Relaxed structures: Cu2BiInSe4

In Cu2BiInSe4, every In atom was replaced by Al or Sc. Each began in the structure of Cu2BiInSe4, and the atoms and the lattice relaxed within its symmetry.

Cu2BiInSe4 (I-42m), relaxed in PBEsol (VASP):
{"group": "I-42m", "cell": {"a": 5.944, "c": 11.609}, "sites": [["Bi", "2a", 0, 0, 0], ["Cu", "4d", 0, 0.5, 0.25], ["In", "2b", 0, 0, 0.5], ["Se", "8i", 0.2337, 0.2337, 0.6492]]}

Cu2BiInSe4 (I-42m), relaxed in vdW-DF3-opt2 (Quantum ESPRESSO):
{"group": "I-42m", "cell": {"a": 5.989, "c": 11.693}, "sites": [["Bi", "2a", 0, 0, 0], ["Cu", "4d", 0, 0.5, 0.25], ["In", "2b", 0, 0, 0.5], ["Se", "8i", 0.2339, 0.2339, 0.6488]]}

Cu2BiInSe4 (I-42m), relaxed in MS2 (GPAW):
{"group": "I-42m", "cell": {"a": 5.965, "c": 11.625}, "sites": [["Bi", "2a", 0, 0, 0], ["Cu", "4d", 0, 0.5, 0.25], ["In", "2b", 0, 0, 0.5], ["Se", "8i", 0.2332, 0.2332, 0.6478]]}

Cu2BiScSe4 (I-42m), relaxed in PBEsol (VASP):
{"group": "I-42m", "cell": {"a": 5.906, "c": 11.587}, "sites": [["Bi", "2a", 0, 0, 0], ["Cu", "4d", 0, 0.5, 0.25], ["Sc", "2b", 0, 0, 0.5], ["Se", "8i", 0.2308, 0.2308, 0.6459]]}

Cu2BiScSe4 (I-42m), relaxed in r2SCAN (VASP):
{"group": "I-42m", "cell": {"a": 5.981, "c": 11.62}, "sites": [["Bi", "2a", 0, 0, 0], ["Cu", "4d", 0, 0.5, 0.25], ["Sc", "2b", 0, 0, 0.5], ["Se", "8i", 0.2316, 0.2316, 0.6445]]}

Cu2BiScSe4 (I-42m), relaxed in vdW-DF3-opt2 (Quantum ESPRESSO):
{"group": "I-42m", "cell": {"a": 5.955, "c": 11.634}, "sites": [["Bi", "2a", 0, 0, 0], ["Cu", "4d", 0, 0.5, 0.25], ["Sc", "2b", 0, 0, 0.5], ["Se", "8i", 0.2303, 0.2303, 0.645]]}

Cu2BiScSe4 (I-42m), relaxed in MS2 (GPAW):
{"group": "I-42m", "cell": {"a": 5.954, "c": 11.581}, "sites": [["Bi", "2a", 0, 0, 0], ["Cu", "4d", 0, 0.5, 0.25], ["Sc", "2b", 0, 0, 0.5], ["Se", "8i", 0.2322, 0.2322, 0.6453]]}
